Relaxed structures: MgGeP2

In MgGeP2, one Ge atom in 8 was replaced by Cd or Pt. All runs used one cell of 32 atoms, in which the atoms and the lattice relaxed.

Cd substituting for Ge in MgGeP2 (I-42d), 1 in 8, relaxed in r2SCAN (VASP):
{"group": "I-4", "cell": {"a": 8.094, "c": 21.847}, "sites": [["Cd", "2a", 0, 0, 0], ["Ge", "2b", 0, 0, 0.5], ["Ge", "2c", 0, 0.5, 0.25], ["Ge", "2d", 0, 0.5, 0.75], ["Ge", "8g", 0.2397, 0.2471, 0.627], ["Mg", "4e", 0, 0, 0.2423], ["Mg", "4f", 0, 0.5, 0.0003], ["Mg", "8g", 0.2458, 0.2464, 0.3727], ["P", "8g", 0.012, 0.2566, 0.6927], ["P", "8g", 0.0148, 0.7492, 0.9297], ["P", "8g", 0.0151, 0.7661, 0.4375], ["P", "8g", 0.0182, 0.27, 0.1857]]}

Cd substituting for Ge in MgGeP2 (I-42d), 1 in 8, relaxed in PBEsol (VASP):
{"group": "I-4", "cell": {"a": 8.098, "c": 21.717}, "sites": [["Cd", "2a", 0, 0, 0], ["Ge", "2b", 0, 0, 0.5], ["Ge", "2c", 0, 0.5, 0.25], ["Ge", "2d", 0, 0.5, 0.75], ["Ge", "8g", 0.2395, 0.2471, 0.6268], ["Mg", "4e", 0, 0, 0.2412], ["Mg", "4f", 0, 0.5, 0.0001], ["Mg", "8g", 0.2455, 0.7544, 0.6273], ["P", "8g", 0.0125, 0.256, 0.693], ["P", "8g", 0.0144, 0.7509, 0.9301], ["P", "8g", 0.0151, 0.766, 0.4376], ["P", "8g", 0.0181, 0.2707, 0.1853]]}

Pt substituting for Ge in MgGeP2 (I-42d), 1 in 8, relaxed in r2SCAN (VASP):
{"group": "I-4", "cell": {"a": 8.174, "c": 21.002}, "sites": [["Ge", "2b", 0, 0, 0.5], ["Ge", "2c", 0, 0.5, 0.25], ["Ge", "2d", 0, 0.5, 0.75], ["Ge", "8g", 0.2457, 0.2498, 0.6244], ["Mg", "4e", 0, 0, 0.2497], ["Mg", "4f", 0, 0.5, 0.0021], ["Mg", "8g", 0.2459, 0.2467, 0.8768], ["P", "8g", 0.0108, 0.2653, 0.6875], ["P", "8g", 0.0135, 0.7665, 0.4372], ["P", "8g", 0.0177, 0.2651, 0.1868], ["P", "8g", 0.0195, 0.7635, 0.9407], ["Pt", "2a", 0, 0, 0]]}

Pt substituting for Ge in MgGeP2 (I-42d), 1 in 8, relaxed in PBEsol (VASP):
{"group": "I-4", "cell": {"a": 8.194, "c": 20.806}, "sites": [["Ge", "2b", 0, 0, 0.5], ["Ge", "2c", 0, 0.5, 0.25], ["Ge", "2d", 0, 0.5, 0.75], ["Ge", "8g", 0.2455, 0.2497, 0.6245], ["Mg", "4e", 0, 0, 0.2498], ["Mg", "4f", 0, 0.5, 0.0017], ["Mg", "8g", 0.245, 0.2461, 0.8773], ["P", "8g", 0.0101, 0.2654, 0.6874], ["P", "8g", 0.0133, 0.7664, 0.4373], ["P", "8g", 0.0178, 0.2651, 0.1867], ["P", "8g", 0.0204, 0.7645, 0.9411], ["Pt", "2a", 0, 0, 0]]}
